Relaxed structures: Pt2BiSe3

One point defect at a time was put into Pt2BiSe3: Pt vacancy (6-fold site); Bi vacancy. The perfect cell has 48 atoms. Its lattice was held, and the atoms relaxed.

Pt2BiSe3 (R-3m), relaxed in r2SCAN+D3(BJ):
{"group": "R-3m", "cell": {"a": 7.453, "c": 17.09}, "sites": [["Bi", "6c", 0, 0, 0.2257], ["Pt", "3a", 0, 0, 0], ["Pt", "9e", 0, 0.5, 0], ["Se", "18h", 0.0037, 0.5019, 0.2584]]}

Pt2BiSe3 (R-3m), relaxed in rVV10:
{"group": "R-3m", "cell": {"a": 7.612, "c": 17.361}, "sites": [["Bi", "6c", 0, 0, 0.2241], ["Pt", "3a", 0, 0, 0], ["Pt", "9e", 0, 0.5, 0], ["Se", "18h", 0.0032, 0.5016, 0.2576]]}

A neutral Pt vacancy (6-fold site) in Pt2BiSe3 (R-3m), 48-atom cell, relaxed in r2SCAN+D3(BJ):
{"group": "R-3m", "cell": {"a": 14.905, "c": 17.09}, "sites": [["Bi", "6c", 0, 0, 0.148], ["Bi", "18h", 0.0055, 0.5028, 0.2305], ["Pt", "9e", 0, 0.5, 0], ["Pt", "18f", 0, 0.2535, 0], ["Pt", "18h", 0.0798, 0.1597, 0.6669], ["Se", "18h", 0.0826, 0.1652, 0.4089], ["Se", "18h", 0.0995, 0.199, 0.917], ["Se", "36i", 0.0004, 0.2451, 0.2585]]}

A neutral Pt vacancy (6-fold site) in Pt2BiSe3 (R-3m), 48-atom cell, relaxed in rVV10:
{"group": "R-3m", "cell": {"a": 15.224, "c": 17.361}, "sites": [["Bi", "6c", 0, 0, 0.1537], ["Bi", "18h", 0.0048, 0.5024, 0.2284], ["Pt", "9e", 0, 0.5, 0], ["Pt", "18f", 0, 0.2521, 0], ["Pt", "18h", 0.0805, 0.1611, 0.667], ["Se", "18h", 0.0824, 0.1647, 0.409], ["Se", "18h", 0.0992, 0.1984, 0.915], ["Se", "36i", 0.0003, 0.246, 0.2577]]}

A neutral Bi vacancy in Pt2BiSe3 (R-3m), 48-atom cell, relaxed in r2SCAN+D3(BJ):
{"group": "R3m", "cell": {"a": 14.905, "c": 17.09}, "sites": [["Bi", "3a", 0, 0, 0.7743], ["Bi", "9b", 0.167, 0.334, 0.5599], ["Bi", "9b", 0.1692, 0.3383, 0.1047], ["Pt", "3a", 0, 0, 0], ["Pt", "9b", 0.0003, 0.5002, 0.0007], ["Pt", "9b", 0.0834, 0.1667, 0.6666], ["Pt", "9b", 0.1625, 0.0812, 0.3354], ["Pt", "18c", 0.0011, 0.251, 0.9994], ["Se", "9b", 0.0825, 0.165, 0.4095], ["Se", "9b", 0.0844, 0.1687, 0.9248], ["Se", "9b", 0.1651, 0.0826, 0.5922], ["Se", "9b", 0.1701, 0.085, 0.0731], ["Se", "18c", 0.0022, 0.2512, 0.7412], ["Se", "18c", 0.0885, 0.4201, 0.9261]]}

A neutral Bi vacancy in Pt2BiSe3 (R-3m), 48-atom cell, relaxed in rVV10:
{"group": "R3m", "cell": {"a": 15.224, "c": 17.361}, "sites": [["Bi", "3a", 0, 0, 0.7761], ["Bi", "9b", 0.1667, 0.3333, 0.5579], ["Bi", "9b", 0.1686, 0.3373, 0.1062], ["Pt", "3a", 0, 0, 0.0014], ["Pt", "9b", 0.0004, 0.5002, 0.0002], ["Pt", "9b", 0.0832, 0.1663, 0.6664], ["Pt", "9b", 0.164, 0.082, 0.3354], ["Pt", "18c", 0.0003, 0.2503, 0.9996], ["Se", "9b", 0.0823, 0.1646, 0.4092], ["Se", "9b", 0.084, 0.1679, 0.9248], ["Se", "9b", 0.1654, 0.0827, 0.591], ["Se", "9b", 0.1701, 0.0851, 0.075], ["Se", "18c", 0.0018, 0.2507, 0.7419], ["Se", "18c", 0.0878, 0.4192, 0.9251]]}
